Relaxed structures: Sb4AsPS4

Films of Sb4AsPS4 with (010) faces were cut to different thicknesses. Each has the bulk's composition, and bare surfaces. Indices refer to the conventional cell of the ordered crystal (Cm). The in-plane lattice was held at the bulk's, and all atoms relaxed.

The (010) surface of Sb4AsPS4 (Cm), 3.9 Å film, relaxed in PBEsol (VASP):
20
Lattice="12.1066 0.0065 0 -4.3067 9.5861 0 0 0 14.9626" pbc="T T F"
S 11.006 1.732 5.012
Sb 3.951 1.745 6.029
S 7.698 2.772 6.21
Sb 0.293 3.328 6.325
As 4.889 4.28 6.523
Sb 4.323 7.756 6.634
S -3.393 7.944 6.737
P 2.942 5.569 6.809
Sb 9.631 1.403 6.994
S 1.966 1.848 7.463
S -0.187 6.641 7.499
Sb 7.478 6.196 7.968
P 5.096 0.776 8.154
S -1.239 3.151 8.226
Sb 6.476 2.963 8.329
As 2.736 9.073 8.44
Sb -1.861 8.121 8.638
S 5.545 7.565 8.753
Sb 1.797 6.538 8.934
S 8.853 6.525 9.951

The (010) surface of Sb4AsPS4 (Cm), 5.9 Å film, relaxed in PBEsol (VASP):
30
Lattice="12.1066 0.0065 0 -4.3067 9.5861 0 0 0 16.9253" pbc="T T F"
As 3.952 3.515 6.189
P 4.523 5.603 6.234
S 0.473 1.626 6.311
S 7.11 8.126 6.434
Sb 7.97 5.974 6.537
S 8.759 0.57 6.632
Sb -0.237 3.8 6.602
S -1.111 9.05 6.594
Sb 7.111 2.327 6.998
Sb 0.511 7.294 7.02
Sb 10.499 0.759 8.463
P 5.445 0.999 8.463
Sb 2.969 2.396 8.463
S 10.144 3.336 8.463
S 1.438 4.496 8.463
S 6.492 5.109 8.463
S -2.475 6.429 8.463
Sb 4.815 6.986 8.463
As 2.358 8.619 8.463
Sb -2.81 8.99 8.463
Sb 7.111 2.327 9.927
Sb 0.511 7.294 9.905
S 8.759 0.57 10.294
Sb -0.237 3.8 10.323
S -1.111 9.05 10.332
Sb 7.97 5.974 10.388
S 7.11 8.126 10.492
S 0.473 1.626 10.614
As 3.952 3.515 10.736
P 4.523 5.603 10.692

The (010) surface of Sb4AsPS4 (Cm), 7.9 Å film, relaxed in PBEsol (VASP):
40
Lattice="12.1066 0.0065 0 -4.3067 9.5861 0 0 0 18.8879" pbc="T T F"
S 8.196 0.683 6.041
As 4.13 3.5 6.02
S -0.004 1.676 6.2
P 4.061 5.821 6.244
S 7.639 7.995 6.251
S 3.387 0.1 6.619
Sb -0.647 3.959 6.756
Sb 1.619 6.556 6.781
Sb 8.364 5.727 6.855
Sb 6.784 2.606 7.029
Sb 10.115 0.796 7.568
Sb -2.806 8.94 7.92
Sb 3.044 2.293 8.121
S 9.676 3.206 8.338
S 1.202 4.611 8.334
S -1.968 6.549 8.329
Sb 4.907 6.9 8.392
S 6.675 5.06 8.6
P 5.602 0.994 8.682
As 2.329 8.369 8.702
As 4.483 3.576 10.186
P 3.449 5.787 10.205
S 8.828 0.267 10.288
Sb 7.06 2.107 10.496
S 0.186 1.756 10.559
S 7.523 7.999 10.55
S -0.952 9.404 10.554
Sb 0.89 7.086 10.767
Sb -0.652 4.146 10.968
Sb 7.961 5.589 11.32
Sb 4.63 7.399 11.859
Sb 10.518 0.934 12.033
Sb 3.773 1.763 12.107
Sb -2.8 8.752 12.132
S 1.234 4.893 12.269
P 6.214 1.028 12.644
S 9.792 3.202 12.637
S -2.157 6.469 12.688
S 6.043 5.476 12.847
As 1.977 8.293 12.868
